Relaxed structures: YSc3In2N6

In YSc3In2N6, one N atom in 18 (site 1 of 3) was replaced by C, O or Si. All runs used one cell of 36 atoms, in which the atoms and the lattice relaxed.

YSc3In2N6 (C2), relaxed in PBEsol:
{"group": "C2", "cell": {"a": 5.644, "b": 9.822, "c": 5.592, "beta": 109.61}, "sites": [["In", "2b", 0, 0.1658, 0.5], ["In", "2b", 0, 0.8347, 0.5], ["N", "4c", 0.2421, 0.1617, 0.2473], ["N", "4c", 0.2426, 0.3434, 0.7591], ["N", "4c", 0.2427, 0.4941, 0.2452], ["Sc", "2a", 0, 0.001, 0], ["Sc", "2a", 0, 0.336, 0], ["Sc", "2b", 0, 0.4958, 0.5], ["Y", "2a", 0, 0.6683, 0]]}

YSc3In2N6 (C2), relaxed in HSE06:
{"group": "C2", "cell": {"a": 5.654, "b": 9.836, "c": 5.609, "beta": 109.55}, "sites": [["In", "2b", 0, 0.1659, 0.5], ["In", "2b", 0, 0.835, 0.5], ["N", "4c", 0.242, 0.1625, 0.2488], ["N", "4c", 0.2429, 0.3427, 0.7573], ["N", "4c", 0.2445, 0.4942, 0.2464], ["Sc", "2a", 0, 0.0007, 0], ["Sc", "2a", 0, 0.3355, 0], ["Sc", "2b", 0, 0.4959, 0.5], ["Y", "2a", 0, 0.668, 0]]}

C substituting for N (site 1 of 3) in YSc3In2N6 (C2), 1 in 18, relaxed in r2SCAN:
36
Lattice="-0.9668 -4.9605 -5.314 -0.9502 4.9433 -5.3009 7.5678 0.0057 -5.2896" pbc="T T T"
In 4.713 1.634 -13.254
In 4.704 -1.639 -13.25
N 2.79 -1.541 -11.889
N 5.687 -0.062 -11.909
N 0.011 -0.04 -11.913
N 2.863 1.6 -11.923
Y 3.767 -3.294 -10.607
Sc 0.944 -1.626 -10.616
Sc 3.762 -0.003 -10.602
Y 6.585 1.653 -10.573
N -0.915 -1.584 -9.335
N 4.768 -1.562 -9.317
N 1.846 -0.084 -9.313
N 4.657 1.601 -9.272
N 4.701 4.89 -9.286
Sc -0.042 -0.072 -7.966
In 2.822 -1.64 -7.946
Sc 5.662 -0.064 -7.931
In 2.834 1.642 -7.937
In -0.006 3.293 -7.922
Sc 2.839 4.921 -7.946
C 0.979 1.622 -6.657
N 0.877 -1.567 -6.599
N 6.54 -1.55 -6.57
N 3.825 -0.068 -6.606
N 6.657 1.614 -6.624
Sc -0.967 -4.944 -5.327
Y 1.876 -3.284 -5.296
Sc -0.954 -1.645 -5.299
Sc 4.717 -1.618 -5.292
Sc 1.892 -0.011 -5.286
N -0.09 -3.366 -4.037
N 2.901 -1.534 -4.032
N -0.031 -0.085 -3.985
N 2.8 1.614 -3.979
In 0.95 1.629 -2.651

C substituting for N (site 1 of 3) in YSc3In2N6 (C2), 1 in 18, relaxed in PBEsol:
36
Lattice="-0.9597 -4.9373 -5.2802 -0.9446 4.9184 -5.2654 7.5315 0.0036 -5.2575" pbc="T T T"
In 4.684 -1.636 -13.166
In 4.694 1.622 -13.169
N 2.776 -1.53 -11.805
N 5.671 -0.065 -11.829
N 0.023 -0.043 -11.832
N 2.848 1.583 -11.839
Sc 0.942 -1.619 -10.55
Y 3.752 -3.278 -10.54
Sc 3.745 -0.003 -10.532
Y 6.555 1.644 -10.505
N -0.904 -1.573 -9.283
N 4.751 -1.551 -9.267
N 1.833 -0.087 -9.261
N 4.638 1.583 -9.218
N 4.672 4.864 -9.231
In 2.81 -1.635 -7.896
Sc -0.039 -0.071 -7.915
Sc 5.635 -0.065 -7.881
In 2.819 1.63 -7.883
In -0.004 3.271 -7.868
Sc 2.826 4.896 -7.895
N 3.817 -0.07 -6.558
C 0.971 1.606 -6.608
N 6.623 1.598 -6.576
N 0.872 -1.554 -6.549
N 6.506 -1.539 -6.52
Sc -0.96 -4.921 -5.296
Y 1.869 -3.267 -5.262
Sc -0.947 -1.635 -5.266
Sc 4.696 -1.611 -5.259
Sc 1.885 -0.011 -5.253
N -0.084 -3.357 -4.019
N 2.891 -1.522 -4.013
N -0.037 -0.087 -3.964
N 2.789 1.598 -3.964
In 0.946 1.62 -2.635

C substituting for N (site 1 of 3) in YSc3In2N6 (C2), 1 in 18, relaxed in HSE06:
36
Lattice="-0.966 -4.9406 -5.2935 -0.9472 4.9271 -5.2843 7.5537 0.0094 -5.2713" pbc="T T T"
In 4.69 -1.628 -13.202
In 4.704 1.636 -13.209
N 5.675 -0.057 -11.87
N 0.011 -0.036 -11.874
N 2.856 1.6 -11.883
N 2.788 -1.528 -11.844
Y 3.761 -3.278 -10.567
Sc 0.95 -1.615 -10.575
Sc 3.76 0.002 -10.568
Y 6.567 1.65 -10.537
N -0.909 -1.579 -9.308
N 4.757 -1.553 -9.284
N 1.835 -0.08 -9.275
N 4.696 4.879 -9.253
N 4.65 1.6 -9.236
In 2.816 -1.626 -7.913
Sc -0.055 -0.073 -7.943
Sc 5.65 -0.055 -7.903
In 2.838 1.646 -7.905
In -0.006 3.286 -7.897
Sc 2.836 4.907 -7.918
N 0.875 -1.558 -6.578
N 3.82 -0.067 -6.581
C 0.981 1.621 -6.643
N 6.646 1.613 -6.601
N 6.529 -1.543 -6.546
Y 1.873 -3.269 -5.273
Sc -0.953 -1.641 -5.28
Sc 4.708 -1.611 -5.276
Sc 1.892 -0.013 -5.265
N -0.089 -3.353 -4.018
N 2.892 -1.524 -4.019
N -0.03 -0.082 -3.971
N 2.791 1.615 -3.971
In 0.949 1.623 -2.643
Sc -0.002 0.012 -0.018

O substituting for N (site 1 of 3) in YSc3In2N6 (C2), 1 in 18, relaxed in r2SCAN:
36
Lattice="-0.9419 -4.9133 -5.2934 -0.9571 4.9438 -5.3192 7.5531 0.0022 -5.2987" pbc="T T T"
In 4.716 -1.598 -13.256
N 2.742 -1.555 -11.905
N 5.679 -0.035 -11.912
N 2.861 1.629 -11.935
Y 3.772 -3.254 -10.593
Sc 0.96 -1.573 -10.574
Sc 6.597 -1.605 -10.609
Sc 3.786 0.025 -10.619
Y 6.595 1.678 -10.609
N -0.885 -1.523 -9.315
N 4.769 -1.53 -9.311
N 1.853 -0.018 -9.272
N 4.69 1.63 -9.311
N 4.693 4.883 -9.314
N -0.971 1.642 -9.243
In 5.659 -3.277 -7.951
Sc -0.035 -0.047 -7.978
Sc 5.659 -0.016 -7.962
In 2.873 1.656 -8
Sc 2.826 4.901 -7.959
In -0.001 -3.258 -7.943
In 2.83 -1.617 -7.948
N 0.885 -1.532 -6.587
N 6.569 -1.549 -6.601
N 3.76 -0.031 -6.616
O 0.991 1.592 -6.58
N 6.65 1.615 -6.622
N 0.948 4.846 -6.622
Y 1.884 -3.267 -5.298
Sc 4.728 -1.625 -5.311
Sc 1.905 -0.015 -5.279
Sc 7.543 0.005 -5.305
N 2.88 -1.566 -3.99
N -0.026 -0.018 -4.016
N 2.775 1.611 -3.986
In 0.902 -1.56 -2.702

O substituting for N (site 1 of 3) in YSc3In2N6 (C2), 1 in 18, relaxed in PBEsol:
36
Lattice="-0.9352 -4.8881 -5.2592 -0.9509 4.9207 -5.2868 7.5175 0.0027 -5.2682" pbc="T T T"
In 4.699 -1.59 -13.174
N 2.847 1.615 -11.855
N 2.73 -1.54 -11.823
N 5.661 -0.033 -11.833
Sc 3.771 0.027 -10.556
Y 3.757 -3.234 -10.528
Sc 0.958 -1.563 -10.509
Sc 6.568 -1.595 -10.544
Y 6.566 1.674 -10.546
N -0.874 -1.508 -9.264
N 4.752 -1.515 -9.262
N 4.674 1.618 -9.262
N 4.665 4.86 -9.265
N 1.839 -0.017 -9.22
N -0.96 1.629 -9.191
In 2.863 1.651 -7.954
In 5.633 -3.259 -7.902
In 0.002 -3.239 -7.891
In 2.819 -1.61 -7.9
Sc -0.032 -0.043 -7.926
Sc 5.634 -0.013 -7.915
Sc 2.816 4.88 -7.912
N 6.535 -1.534 -6.554
N 3.75 -0.031 -6.571
N 6.616 1.601 -6.575
N 0.952 4.822 -6.576
N 0.879 -1.519 -6.537
O 0.986 1.578 -6.531
Y 1.877 -3.249 -5.266
Sc 4.706 -1.614 -5.281
Sc 7.507 0.007 -5.273
Sc 1.896 -0.013 -5.247
N 2.872 -1.552 -3.976
N -0.033 -0.017 -3.997
N 2.766 1.596 -3.968
In 0.899 -1.551 -2.687

O substituting for N (site 1 of 3) in YSc3In2N6 (C2), 1 in 18, relaxed in HSE06:
36
Lattice="-0.9322 -4.8934 -5.2768 -0.9482 4.9249 -5.3033 7.5414 0.0019 -5.2935" pbc="T T T"
In 4.723 -1.59 -13.225
N 2.754 -1.548 -11.876
N 5.68 -0.034 -11.886
N 2.872 1.621 -11.906
Y 3.776 -3.241 -10.57
Sc 6.593 -1.599 -10.59
Sc 3.79 0.025 -10.594
Y 6.591 1.67 -10.588
Sc 0.973 -1.567 -10.54
N -0.877 -1.514 -9.286
N 4.764 -1.523 -9.287
N 4.689 1.622 -9.288
N 4.692 4.864 -9.295
N 1.861 -0.016 -9.249
N -0.959 1.636 -9.216
Sc -0.023 -0.043 -7.952
In 2.881 1.651 -7.984
In 5.656 -3.263 -7.936
In 0.009 -3.241 -7.921
In 2.835 -1.611 -7.929
Sc 5.655 -0.013 -7.948
Sc 2.827 4.884 -7.94
N 0.896 -1.526 -6.573
N 6.568 -1.541 -6.593
N 3.759 -0.031 -6.6
O 1.001 1.576 -6.557
N 6.646 1.606 -6.611
N 0.953 4.827 -6.604
Y 1.888 -3.255 -5.282
Sc 4.723 -1.618 -5.305
Sc 1.905 -0.013 -5.269
Sc 7.533 0.004 -5.3
N 2.873 -1.56 -3.979
N -0.02 -0.017 -4.008
N 2.77 1.604 -3.978
In 0.901 -1.549 -2.699

Si substituting for N (site 1 of 3) in YSc3In2N6 (C2), 1 in 18, relaxed in r2SCAN:
36
Lattice="-1.012 -5.0695 -5.3771 -0.9361 4.9895 -5.3163 7.6927 0.0251 -5.3291" pbc="T T T"
In 4.776 -1.674 -13.332
Sc 1.916 -0.047 -13.329
N 2.881 -1.567 -11.974
N 5.768 -0.099 -12.003
N 0.034 -0.039 -11.979
N 2.905 1.588 -12.004
Sc 6.656 -5.007 -10.721
Y 3.813 -3.375 -10.674
Sc 3.826 -0.052 -10.697
Sc 6.705 -1.725 -10.641
Sc 1.019 -1.628 -10.645
Y 6.628 1.652 -10.589
Y 0.937 1.629 -10.546
N 4.832 -1.609 -9.397
N 1.874 -0.19 -9.407
N 4.774 1.595 -9.375
N 4.815 4.946 -9.326
In 3.134 1.742 -8.053
In -0.005 -3.402 -8.008
In 5.731 -3.361 -8.031
In 2.849 -1.664 -7.963
Sc -0.205 -0.325 -8.046
Sc 5.718 -0.093 -7.962
Si 1.031 1.61 -6.918
N 3.949 -0.086 -6.663
N 6.748 1.643 -6.698
N 0.864 -1.666 -6.645
N 6.601 -1.554 -6.627
Sc 4.79 -1.611 -5.366
Sc 1.987 -0.104 -5.217
N -0.213 -3.485 -4.169
N 3.013 -1.509 -4.113
N 0.053 3.351 -4.061
N -0.035 -0.105 -4.036
N 2.856 1.614 -4.009
In 0.83 -1.471 -2.612

Si substituting for N (site 1 of 3) in YSc3In2N6 (C2), 1 in 18, relaxed in PBEsol:
36
Lattice="-1.013 -5.0479 -5.3372 -0.9294 4.9667 -5.2769 7.6514 0.0312 -5.2861" pbc="T T T"
In 4.753 -1.66 -13.231
Sc 1.901 -0.033 -13.224
N 2.856 -1.55 -11.873
N 5.742 -0.096 -11.904
N 0.041 -0.042 -11.88
N 2.879 1.582 -11.903
Y 3.79 -3.354 -10.586
Sc 6.669 -1.71 -10.554
Sc 1.001 -1.625 -10.58
Sc 3.799 -0.046 -10.604
Y 6.595 1.648 -10.516
Y 0.931 1.623 -10.446
N 4.802 -1.59 -9.331
N 1.838 -0.194 -9.331
N 4.751 1.584 -9.319
N 4.785 4.926 -9.258
In 5.698 -3.338 -7.965
Sc -0.213 -0.347 -7.992
In 3.136 1.768 -7.978
In -0.008 -3.391 -7.949
In 2.826 -1.646 -7.897
Sc 5.684 -0.083 -7.898
Si 1.019 1.578 -6.893
N 0.849 -1.657 -6.584
N 6.562 -1.535 -6.567
N 3.928 -0.076 -6.6
N 6.706 1.632 -6.645
Sc 4.765 -1.6 -5.319
Sc 7.627 0.063 -5.307
Sc 1.981 -0.1 -5.177
N -0.216 -3.474 -4.143
N 2.998 -1.493 -4.077
N 0.057 3.332 -4.055
N -0.044 -0.102 -4.018
N 2.839 1.598 -3.994
In 0.827 -1.46 -2.597

Si substituting for N (site 1 of 3) in YSc3In2N6 (C2), 1 in 18, relaxed in HSE06:
36
Lattice="-1.0246 -5.0626 -5.3597 -0.9284 4.9786 -5.2988 7.6652 0.0405 -5.3032" pbc="T T T"
In 4.756 -1.656 -13.278
N 5.735 -0.092 -11.951
N 2.887 1.595 -11.965
N 2.861 -1.556 -11.928
N 0.022 -0.043 -11.937
Sc 6.613 -4.987 -10.674
Sc 3.81 -0.044 -10.654
Y 3.787 -3.362 -10.628
Sc 6.674 -1.712 -10.597
Sc 0.998 -1.628 -10.612
Y 6.608 1.657 -10.552
Y 0.927 1.626 -10.504
N 4.797 -1.595 -9.356
N 1.833 -0.193 -9.364
N 4.755 1.593 -9.343
N 4.804 4.946 -9.286
Sc 2.83 -5.008 -7.985
In -0.015 -3.4 -7.976
In 5.702 -3.339 -7.997
Sc -0.22 -0.341 -8.021
In 3.141 1.804 -8.009
In 2.828 -1.633 -7.926
Sc 5.691 -0.074 -7.932
Si 1.025 1.588 -6.924
N 6.723 1.653 -6.671
N 0.845 -1.678 -6.625
N 6.575 -1.541 -6.6
N 3.925 -0.071 -6.631
Sc 4.77 -1.601 -5.348
Sc 1.986 -0.1 -5.194
N -0.229 -3.487 -4.15
N 3.007 -1.5 -4.102
N 0.05 3.335 -4.052
N -0.041 -0.112 -4.021
N 2.839 1.612 -4.002
In 0.825 -1.459 -2.593
